Relaxed structures: Cd3B2O6

One point defect at a time was put into Cd3B2O6: B vacancy (site 1 of 2); Cd interstitial. The perfect cell has 44 atoms. Its lattice was held, and the atoms relaxed.

Cd3B2O6 (P-1), relaxed in HSE06:
{"group": "P-1", "cell": {"a": 6.136, "b": 6.228, "c": 7.468, "alpha": 75.94, "beta": 80.29, "gamma": 82.0}, "sites": [["B", "2i", 0.1201, 0.5668, 0.1376], ["B", "2i", 0.4121, 0.8327, 0.3733], ["Cd", "2i", 0.1238, 0.2394, 0.4988], ["Cd", "2i", 0.2288, 0.0649, 0.0597], ["Cd", "2i", 0.3698, 0.5548, 0.794], ["O", "2i", 0.0353, 0.4704, 0.7048], ["O", "2i", 0.1082, 0.7586, 0.9983], ["O", "2i", 0.1934, 0.9297, 0.3829], ["O", "2i", 0.2919, 0.4051, 0.1107], ["O", "2i", 0.4785, 0.1743, 0.8029], ["O", "2i", 0.4876, 0.2565, 0.4724]]}

A neutral B vacancy (site 1 of 2) in Cd3B2O6 (P-1), 44-atom cell, spin-polarized, relaxed in HSE06:
43
Lattice="-5.2942 6.1462 0.0025 0.3895 -4.5321 7.1598 6.9777 6.1963 0.0397" pbc="T T T"
O -0.498 1.575 0.041
O 2.126 10.954 0.074
Cd -3.763 6.652 0.511
Cd 2.369 6.708 0.551
O 3.038 8.894 0.717
O 0.906 4.766 0.751
O 2.458 2.417 0.859
B 2.185 9.938 1.006
Cd -1.726 3.057 1.369
O 4.076 5.445 1.442
Cd 4.463 3.068 1.463
O -2.001 5.316 1.502
O 0.497 4.162 1.83
O 1.41 9.905 2.142
B 3.682 5.774 2.727
B -2.428 5.634 2.776
O 1.637 0.121 2.859
O 2.442 6.39 2.851
O -2.404 2.335 3.247
Cd 1.683 2.344 3.223
O 3.87 2.413 3.467
Cd -0.309 -0.636 3.624
Cd 2.414 8.512 3.668
O 4.458 5.48 3.803
Cd 0.497 5.602 3.779
O -1.694 5.33 3.892
O -0.317 1.583 4.182
B -1.613 2.039 4.312
B 4.54 2.1 4.595
O 0.518 7.673 4.561
O 1.535 3.995 4.94
O 0.736 -2.07 5.103
O -2.116 2.211 5.592
Cd 3.697 4.705 5.656
O 4.05 2.37 5.853
Cd -2.337 4.507 5.869
B 0.767 3.981 6.09
B -0.111 -2.027 6.185
O -1.015 -0.981 6.272
O -0.062 5.053 6.349
Cd -0.478 1.185 6.676
Cd 5.833 1.202 6.849
O 0.819 2.962 7.02

A neutral B vacancy (site 1 of 2) in Cd3B2O6 (P-1), 44-atom cell, spin-polarized, relaxed in PBEsol:
43
Lattice="-5.2969 6.1109 0.006 0.3905 -4.5013 7.1488 6.928 6.1148 0.0183" pbc="T T T"
O -0.481 1.55 0.05
Cd -3.765 6.578 0.483
Cd 2.324 6.588 0.531
O 0.919 4.65 0.653
O 3.015 8.767 0.733
O 2.433 2.395 0.876
B 2.146 9.813 0.989
Cd -1.709 3.021 1.381
O 4.057 5.359 1.43
Cd 4.472 2.998 1.457
O -1.975 5.289 1.505
O 0.463 4.127 1.802
O 1.356 9.809 2.127
B 3.653 5.699 2.716
O 1.6 0.119 2.811
B -2.452 5.606 2.771
O 2.401 6.309 2.83
Cd 1.623 2.362 3.134
O -2.413 2.333 3.258
O 3.805 2.384 3.442
Cd -0.311 -0.622 3.623
Cd 2.359 8.421 3.639
Cd 0.447 5.532 3.72
O 4.428 5.42 3.807
O -1.741 5.303 3.909
O -0.305 1.595 4.193
B -1.614 2.041 4.325
O 0.471 7.596 4.526
B 4.484 2.055 4.568
O 1.497 3.953 4.92
O 0.743 -2.045 5.088
O -2.115 2.205 5.616
Cd 3.644 4.64 5.646
O 4.004 2.316 5.842
Cd -2.382 4.511 5.884
B 0.72 3.956 6.07
B -0.107 -2.012 6.18
O -1.031 -0.974 6.275
O -0.133 5.023 6.316
Cd -0.458 1.169 6.669
Cd 5.79 1.15 6.811
O 0.783 2.965 7.048
O 2.473 6.303 7.163

A neutral B vacancy (site 1 of 2) in Cd3B2O6 (P-1), 44-atom cell, spin-polarized, relaxed in r2SCAN:
43
Lattice="-5.3164 6.1193 0.0136 0.382 -4.5073 7.1548 6.9485 6.1188 0.0065" pbc="T T T"
O -0.485 1.554 0.043
Cd -3.78 6.598 0.481
Cd 2.332 6.606 0.525
O 0.909 4.668 0.68
O 3.02 8.779 0.744
O 2.445 2.407 0.872
B 2.152 9.822 0.986
Cd -1.719 3.025 1.378
O 4.058 5.373 1.426
Cd 4.484 3 1.451
O -2.004 5.301 1.497
O 0.466 4.117 1.811
O 1.354 9.821 2.113
B 3.649 5.699 2.711
O 1.605 0.112 2.816
B -2.47 5.611 2.765
O 2.399 6.301 2.832
Cd 1.64 2.354 3.157
O -2.419 2.329 3.259
O 3.828 2.384 3.45
Cd -0.325 -0.624 3.618
Cd 2.372 8.427 3.643
Cd 0.44 5.546 3.738
O 4.426 5.419 3.792
O -1.753 5.305 3.893
O -0.327 1.596 4.206
B -1.634 2.04 4.33
O 0.47 7.621 4.537
B 4.503 2.06 4.573
O 1.498 3.949 4.93
O 0.738 -2.046 5.101
O -2.149 2.204 5.61
Cd 3.643 4.65 5.645
O 4.011 2.309 5.84
Cd -2.398 4.527 5.886
B 0.714 3.956 6.07
B -0.12 -2.018 6.18
O -1.045 -0.987 6.267
O -0.134 5.025 6.301
Cd -0.487 1.168 6.67
Cd 5.8 1.141 6.818
O 0.771 2.968 7.043
O 2.473 6.299 7.167

A neutral Cd interstitial in Cd3B2O6 (P-1), 44-atom cell, relaxed in HSE06:
45
Lattice="-5.2942 6.1462 0.0025 0.3895 -4.5321 7.1598 6.9777 6.1963 0.0397" pbc="T T T"
O 0.357 7.633 0.055
Cd 2.32 6.676 0.491
O 2.031 11.162 0.602
Cd -3.811 6.894 0.714
O 3.014 8.957 0.68
O 2.312 2.769 0.807
B 1.368 3.761 0.991
B 2.159 9.924 1.159
O 4.147 5.431 1.338
Cd -1.703 3.158 1.378
O -1.983 5.501 1.41
Cd 4.515 3.086 1.51
O 0.576 3.74 2.107
O 1.367 9.678 2.262
B 3.704 5.676 2.607
B -2.377 5.749 2.71
O 2.461 6.286 2.709
O 1.665 0.18 2.881
O -2.302 2.458 3.299
O 3.729 2.323 3.386
Cd -0.338 -0.703 3.5
Cd 1.539 2.291 3.6
Cd 0.571 5.461 3.614
O 4.445 5.282 3.685
Cd 2.412 8.429 3.657
O -1.618 5.421 3.778
O -0.375 1.41 4.308
B -1.514 2.189 4.372
O 0.413 7.536 4.396
B 4.449 1.92 4.461
O 0.67 -2.021 5.046
O 1.453 3.971 5.077
Cd 3.717 4.315 5.55
Cd 3.5 6.957 5.607
O 3.969 2.162 5.748
O -1.866 2.596 5.654
Cd -2.412 4.824 5.682
B -0.154 -1.997 6.138
B 0.679 4.053 6.218
O -1.105 -1 6.278
O -0.129 5.135 6.414
Cd -0.322 1.17 6.688
Cd 5.869 1.177 6.717
O 1.64 0.154 7.138
O -0.099 -2.931 7.157

A neutral Cd interstitial in Cd3B2O6 (P-1), 44-atom cell, relaxed in PBEsol:
45
Lattice="-5.2969 6.1109 0.006 0.3905 -4.5013 7.1488 6.928 6.1148 0.0183" pbc="T T T"
O 0.33 7.596 0.092
O 2.006 10.938 0.388
Cd 2.268 6.571 0.516
Cd -3.785 6.794 0.564
O 3.004 8.769 0.72
O 2.292 2.725 0.842
B 1.33 3.708 1.001
B 2.131 9.777 1.102
Cd -1.691 3.115 1.379
O 4.131 5.348 1.375
O -1.988 5.44 1.378
Cd 4.485 3.025 1.493
O 0.52 3.711 2.115
O 1.34 9.64 2.234
B 3.656 5.599 2.637
B -2.418 5.726 2.666
O 2.404 6.206 2.728
O 1.605 0.181 2.771
O -2.302 2.491 3.31
O 3.702 2.317 3.38
Cd -0.348 -0.673 3.489
Cd 1.521 2.262 3.55
Cd 0.515 5.399 3.631
Cd 2.366 8.391 3.645
O 4.392 5.242 3.748
O -1.67 5.459 3.769
O -0.376 1.41 4.326
B 4.408 1.856 4.45
B -1.507 2.222 4.385
O 0.399 7.481 4.388
O 0.675 -1.972 5.03
O 1.447 3.929 5.075
Cd 3.501 6.827 5.451
Cd 3.687 4.185 5.597
Cd 2.855 -1.261 5.674
O 3.895 2.02 5.748
O -1.839 2.656 5.67
B -0.163 -1.979 6.121
B 0.644 4.02 6.206
O -1.148 -1 6.265
O -0.193 5.098 6.366
Cd 5.819 1.146 6.711
Cd -0.344 1.161 6.673
O -0.095 -2.919 7.146
O 1.598 0.12 7.109

A neutral Cd interstitial in Cd3B2O6 (P-1), 44-atom cell, relaxed in r2SCAN:
45
Lattice="-5.3164 6.1193 0.0136 0.382 -4.5073 7.1548 6.9485 6.1188 0.0065" pbc="T T T"
O 0.327 7.607 0.082
Cd 2.282 6.592 0.513
O 1.998 10.971 0.457
Cd -3.804 6.815 0.569
O 3.004 8.801 0.709
O 2.294 2.738 0.852
B 1.334 3.718 1
B 2.128 9.789 1.121
Cd -1.707 3.127 1.381
O 4.148 5.365 1.37
O -1.999 5.467 1.378
Cd 4.499 3.024 1.489
O 0.512 3.713 2.1
O 1.334 9.609 2.24
B 3.665 5.6 2.627
B -2.432 5.729 2.665
O 2.414 6.195 2.724
O 1.617 0.171 2.779
O -2.316 2.48 3.317
O 3.707 2.322 3.388
Cd -0.359 -0.678 3.467
Cd 1.52 2.258 3.549
Cd 0.507 5.406 3.624
O 4.397 5.235 3.731
Cd 2.372 8.383 3.672
O -1.684 5.441 3.757
O -0.39 1.416 4.317
B 4.412 1.852 4.448
B -1.515 2.227 4.385
O 0.377 7.492 4.386
O 0.666 -1.965 5.043
O 1.436 3.924 5.081
Cd 3.521 6.817 5.477
Cd 3.682 4.176 5.575
Cd 2.859 -1.254 5.673
O 3.892 2.001 5.74
O -1.846 2.659 5.665
B -0.181 -1.971 6.121
B 0.634 4.023 6.207
O -1.163 -0.996 6.254
O -0.197 5.101 6.36
Cd 5.835 1.14 6.705
Cd -0.347 1.163 6.673
O -0.118 -2.909 7.142
O 1.601 0.126 7.124
